Relaxed structures: Bi3AsS3

One point defect at a time was put into Bi3AsS3: Bi-on-S antisite (site 2 of 3); As vacancy; Bi vacancy (next to 1 As and 6 S). The perfect cell has 28 atoms. Its lattice was held, and the atoms relaxed.

A neutral Bi-on-S antisite (site 2 of 3) in Bi3AsS3 (P21/m), 28-atom cell, relaxed in r2SCAN (our DFT code):
28
Lattice="0 -8.2593 0 8.3149 4.1296 -0.5025 -1.3484 -4.1296 11.5487" pbc="T T T"
Bi 2.158 -7.242 1.031
Bi 2.158 -3.082 1.031
S 4.163 -5.162 1.211
S 4.123 -1.032 1.187
S 0.293 -1.032 1.328
S 0.199 -5.162 1.437
Bi 4.568 -5.162 3.731
Bi 4.564 -1.032 3.731
S 6.359 -3.079 3.836
S 6.359 1.014 3.836
As 2.276 -7.226 3.892
As 2.276 -3.098 3.892
Bi 0.343 -9.292 3.976
Bi 0.346 -5.162 3.96
Bi 6.682 -3.131 6.935
Bi 6.682 1.066 6.935
S 0.519 -9.292 6.972
As 4.52 -5.162 7.082
As 4.741 -1.032 7.094
Bi 2.454 -7.267 7.24
Bi 2.454 -3.057 7.24
Bi 0.521 -5.162 8.489
S 6.736 -7.069 9.57
S 6.736 -3.255 9.57
S 2.824 -7.398 9.806
S 2.824 -2.926 9.806
Bi 4.825 -5.162 9.897
Bi 4.828 -1.032 9.933

A neutral Bi-on-S antisite (site 2 of 3) in Bi3AsS3 (P21/m), 28-atom cell, relaxed in PBEsol (our DFT code):
28
Lattice="0 -8.2384 0 8.0438 4.1192 -0.4843 -1.2992 -4.1192 11.2196" pbc="T T T"
Bi 2.086 -7.212 0.848
Bi 2.086 -3.086 0.848
S 4.038 -5.149 1.088
S 4.003 -1.03 1.074
S 0.231 -1.03 1.266
S 0.157 -5.149 1.379
Bi 4.323 -5.149 3.667
S 6.302 -3.07 3.736
Bi 4.325 -1.03 3.673
S 6.302 1.011 3.736
As 2.278 -7.208 3.797
As 2.278 -3.09 3.797
Bi 0.233 -9.268 3.898
Bi 0.239 -5.149 3.917
Bi 6.524 -3.117 6.697
Bi 6.524 1.057 6.697
S 0.446 -9.268 6.822
Bi 2.399 -7.235 6.924
As 4.391 -5.149 6.859
Bi 2.399 -3.063 6.924
As 4.543 -1.03 6.867
Bi 0.526 -5.149 8.343
S 6.552 -7.097 9.375
S 6.552 -3.201 9.375
S 2.695 -7.315 9.581
S 2.695 -2.983 9.581
Bi 4.614 -5.149 9.747
Bi 4.685 -1.03 9.779

A neutral Bi-on-S antisite (site 2 of 3) in Bi3AsS3 (P21/m), 28-atom cell, relaxed in LDA (CP2K):
28
Lattice="0 -8.1921 0 8.0285 4.096 -0.4817 -1.2961 -4.096 11.1691" pbc="T T T"
Bi 2.082 -7.171 0.858
Bi 2.082 -3.069 0.858
S 4.046 -5.12 1.089
S 4.011 -1.024 1.076
S 0.23 -1.024 1.25
S 0.148 -5.12 1.359
Bi 4.35 -5.12 3.649
S 6.249 -3.054 3.723
Bi 4.355 -1.024 3.658
S 6.249 1.006 3.723
As 2.253 -7.167 3.788
As 2.253 -3.073 3.788
Bi 0.274 -9.216 3.878
Bi 0.285 -5.12 3.885
Bi 6.505 -3.094 6.668
Bi 6.505 1.046 6.668
S 0.438 -9.216 6.79
As 4.378 -5.12 6.831
As 4.527 -1.024 6.841
Bi 2.4 -7.191 6.894
Bi 2.4 -3.049 6.894
Bi 0.517 -5.12 8.277
S 6.54 -7.05 9.338
S 6.54 -3.19 9.338
S 2.68 -7.281 9.542
S 2.68 -2.959 9.542
Bi 4.589 -5.12 9.693
Bi 4.687 -1.024 9.725

A neutral As vacancy in Bi3AsS3 (P21/m), 28-atom cell, relaxed in r2SCAN (our DFT code):
27
Lattice="0 -8.2593 0 8.3149 4.1296 -0.5025 -1.3484 -4.1296 11.5487" pbc="T T T"
Bi 2.118 -7.258 0.998
Bi 2.118 -3.066 0.998
S 4.109 -5.162 1.122
S 4.094 -1.032 1.149
S 0.225 -1.032 1.427
S 0.214 -5.162 1.544
Bi 4.33 -5.162 3.657
Bi 4.309 -1.032 3.742
As 2.398 -7.211 3.836
As 2.398 -3.113 3.836
S 6.657 -3.109 3.906
S 6.657 1.044 3.906
Bi 0.138 -9.292 4.054
Bi 0.109 -5.162 4.394
Bi 6.466 -6.958 6.967
Bi 6.466 -3.366 6.967
As 4.742 -1.032 7.011
S 0.704 -9.292 7.11
S 0.556 -5.162 7.156
Bi 2.506 -7.242 7.261
Bi 2.506 -3.082 7.261
S 6.715 -7.106 9.595
S 6.715 -3.219 9.595
S 2.845 -7.25 9.775
S 2.845 -3.074 9.775
Bi 4.647 -1.032 9.873
Bi 5.323 -5.162 10.635

A neutral As vacancy in Bi3AsS3 (P21/m), 28-atom cell, relaxed in PBEsol (our DFT code):
27
Lattice="0 -8.2384 0 8.0438 4.1192 -0.4843 -1.2992 -4.1192 11.2196" pbc="T T T"
Bi 2.042 -7.216 0.856
Bi 2.042 -3.082 0.856
S 4.022 -5.149 1.077
S 4.008 -1.03 1.112
S 0.196 -1.03 1.308
S 0.178 -5.149 1.424
Bi 4.284 -5.149 3.634
Bi 4.275 -1.03 3.742
As 2.283 -7.199 3.76
As 2.283 -3.099 3.76
S 6.331 -3.101 3.771
S 6.331 1.042 3.771
Bi 0.213 -9.268 3.957
Bi 0.18 -5.149 4.166
Bi 6.322 -6.993 6.735
Bi 6.322 -3.305 6.735
As 4.53 -1.03 6.845
S 0.659 -9.268 6.924
Bi 2.494 -7.141 7.017
S 0.361 -5.149 6.987
Bi 2.494 -3.157 7.017
S 6.507 -7.135 9.373
S 6.507 -3.163 9.373
S 2.792 -7.169 9.586
S 2.792 -3.129 9.586
Bi 4.665 -1.03 9.763
Bi 4.838 -5.149 10.264

A neutral As vacancy in Bi3AsS3 (P21/m), 28-atom cell, relaxed in LDA (CP2K):
27
Lattice="0 -8.1921 0 8.0285 4.096 -0.4817 -1.2961 -4.096 11.1691" pbc="T T T"
Bi 2.029 -7.177 0.862
Bi 2.029 -3.063 0.862
S 4.016 -5.12 1.049
S 3.999 -1.024 1.098
S 0.175 -1.024 1.309
S 0.174 -5.12 1.43
Bi 4.257 -5.12 3.596
As 2.296 -7.158 3.742
As 2.296 -3.082 3.742
Bi 4.249 -1.024 3.717
S 6.345 -3.083 3.754
S 6.345 1.035 3.754
Bi 0.205 -9.216 3.95
Bi 0.17 -5.12 4.158
Bi 6.319 -6.961 6.701
Bi 6.319 -3.279 6.701
As 4.514 -1.024 6.809
S 0.662 -9.216 6.903
Bi 2.492 -7.092 6.99
S 0.325 -5.12 6.974
Bi 2.492 -3.148 6.99
S 6.508 -7.099 9.331
S 6.508 -3.141 9.331
S 2.783 -7.119 9.546
S 2.783 -3.121 9.546
Bi 4.664 -1.024 9.701
Bi 4.829 -5.12 10.213

A neutral Bi vacancy (next to 1 As and 6 S) in Bi3AsS3 (P21/m), 28-atom cell, relaxed in r2SCAN (our DFT code):
27
Lattice="0 -8.2593 0 8.3149 4.1296 -0.5025 -1.3484 -4.1296 11.5487" pbc="T T T"
Bi 2.195 -7.218 0.954
Bi 2.195 -3.106 0.954
S 4.154 -1.032 1.137
S 4.231 -5.162 1.243
S 0.301 -5.162 1.443
S 0.296 -1.032 1.429
Bi 4.341 -1.032 3.66
As 2.402 -7.245 3.829
As 2.402 -3.079 3.829
S 6.63 -3.117 3.782
S 6.63 1.052 3.782
Bi 4.24 -5.162 3.86
Bi 0.045 -9.292 4.04
Bi 0.107 -5.162 4
As 4.688 -5.162 6.806
S 0.539 -9.292 7.139
As 4.695 -1.032 7.138
Bi 6.65 -7.238 7.177
S 0.572 -5.162 7.175
Bi 6.65 -3.086 7.177
Bi 2.39 -7.248 7.443
Bi 2.39 -3.077 7.443
S 6.73 -7.24 9.661
S 6.73 -3.085 9.661
S 2.791 -7.31 9.874
S 2.791 -3.014 9.874
Bi 4.922 -1.032 10.03

A neutral Bi vacancy (next to 1 As and 6 S) in Bi3AsS3 (P21/m), 28-atom cell, relaxed in PBEsol (our DFT code):
27
Lattice="0 -8.2384 0 8.0438 4.1192 -0.4843 -1.2992 -4.1192 11.2196" pbc="T T T"
Bi 2.074 -7.209 0.762
Bi 2.074 -3.089 0.762
S 4.063 -5.149 1.094
S 4.017 -1.03 1.105
S 0.243 -5.149 1.316
S 0.204 -1.03 1.339
Bi 4.249 -5.149 3.731
S 6.311 -3.112 3.733
Bi 4.268 -1.03 3.659
S 6.311 1.052 3.733
As 2.266 -7.209 3.76
As 2.266 -3.089 3.76
Bi 0.191 -5.149 3.898
Bi 0.144 -9.268 3.961
As 4.462 -5.149 6.663
S 0.448 -9.268 6.945
Bi 6.523 -3.083 6.938
As 4.493 -1.03 6.925
Bi 6.523 1.023 6.938
S 0.47 -5.149 6.958
Bi 2.417 -7.213 7.168
Bi 2.417 -3.085 7.168
S 6.56 -7.208 9.456
S 6.56 -3.09 9.456
S 2.721 -7.263 9.671
S 2.721 -3.035 9.671
Bi 4.755 -1.03 9.898

A neutral Bi vacancy (next to 1 As and 6 S) in Bi3AsS3 (P21/m), 28-atom cell, relaxed in LDA (CP2K):
27
Lattice="0 -8.1921 0 8.0285 4.096 -0.4817 -1.2961 -4.096 11.1691" pbc="T T T"
Bi 2.071 -7.166 0.796
Bi 2.071 -3.074 0.796
S 4.041 -1.024 1.049
S 4.065 -5.12 1.088
S 0.198 -5.12 1.285
S 0.197 -1.024 1.343
Bi 4.245 -1.024 3.604
As 2.278 -7.169 3.733
Bi 4.215 -5.12 3.731
As 2.278 -3.071 3.733
S 6.323 -3.091 3.736
S 6.323 1.043 3.736
Bi 0.176 -5.12 3.865
Bi 0.138 -9.216 3.966
As 4.465 -5.12 6.635
S 0.461 -9.216 6.918
S 0.477 -5.12 6.907
Bi 6.489 -3.067 6.912
As 4.491 -1.024 6.876
Bi 6.489 1.019 6.912
Bi 2.405 -7.167 7.151
Bi 2.405 -3.073 7.151
S 6.514 -7.127 9.421
S 6.514 -3.113 9.421
S 2.754 -7.167 9.63
S 2.754 -3.073 9.63
Bi 4.754 -1.024 9.819
